Crystal record: Cs3MgCo2F9 (P63/mmc)

The starting structure is that of RbMgF3 (P63/mmc), with the Mg on one of its sites replaced by Co, and Rb replaced by Cs.

Method
VASP relaxed the atoms and the lattice in PBE+U, with PBE PAW potentials (F, Mg, Co, Cs_sv), a 520 eV cutoff, Gaussian smearing of 0.05 eV, U = 3.32 eV on Co d and 4×4×2 k-points along the computed cell's own vectors. r2SCAN was run once at that geometry, with no U, from the same starting spins. The spins are collinear and spin–orbit coupling is left out, so no moment has an orbital part. An atom's moment is the part within a sphere round it, so the atoms' moments needn't add up to the cell's. In a test, such moments on V to Ni lay typically 0.2 to 0.4 μB from measured ordered moments. In a test, a search of spin orders like the one below ended with antiparallel spins for three in four known antiferromagnets, and with parallel ones for seven in eight ferromagnets.

Computing times, on virtual CPUs of a shared server
Method | k-points | Work | Runs | Total CPU time
PBE+U (VASP) | 4×4×2 | 1 cell of 30 atoms, relaxed | 4 | 3.7 h
r2SCAN (VASP) | 4×4×2 | 1 cell of 30 atoms, fixed geometry | 1 | 2.3 h
A total includes any relaxation, mostly from another method's geometry, and further runs for band edges, spin states, other properties or references, whose cells and meshes can differ.

The PBE+U formation energy is against the pure elements, each relaxed by the same method but with no U on Co. It includes the fitted corrections of Wang et al. (2021) that the Materials Project uses: −0.462 eV for each F and −1.638 eV for each Co. In a test on known compounds, such values lay typically 0.05 eV per atom from measured enthalpies, and over 0.18 in one case of ten. It doesn't show whether the crystal is stable against other compounds.

Structure
The crystal is hexagonal, P63/mmc (No. 194), with a = 6.151 Å, c = 14.848 Å. These and the sites are of the conventional cell, and the computed one has 30 atoms.

Element | Site | Position | Spin moment in PBE+U (μB) | Spin moment in r2SCAN (μB)
F | 6h | 0.5246, 0.0493, 1/4 | 0.06 | 0.08
F | 12k | 0.3275, 0.1638, 0.0781 | 0.02 | 0.03
Mg | 2a | 0, 0, 0 | 0.01 | 0.01
Co | 4f | 2/3, 1/3, 0.1513 | 2.79 | 2.74
Cs | 2b | 0, 0, 1/4 | 0.00 | 0.00
Cs | 4f | 1/3, 2/3, 0.0974 | 0.00 | 0.00

Results
Net spin moment of the 30-atom cell: PBE+U gives 12.00 μB, r2SCAN gives 12.00 μB
Formation energy: PBE+U gives −2.911 eV/atom
Volume: PBE+U gives 16.22 Å³ per atom

In PBE+U the state given has parallel spins, and a gap at the computed k-points. Its spins started with sizes of 4 μB on Co. The crystal was first relaxed from a start with parallel spins, and two other patterns of signs were then tried at that geometry. The first state is the one given. The nearest other had antiparallel spins that cancel, and lay within 1 meV per atom of Co of it, above or below. So small a difference leaves the true order open. The relaxation kept the symmetry of the atoms and their starting spins. Any distortions of under 0.02 Å were then averaged out.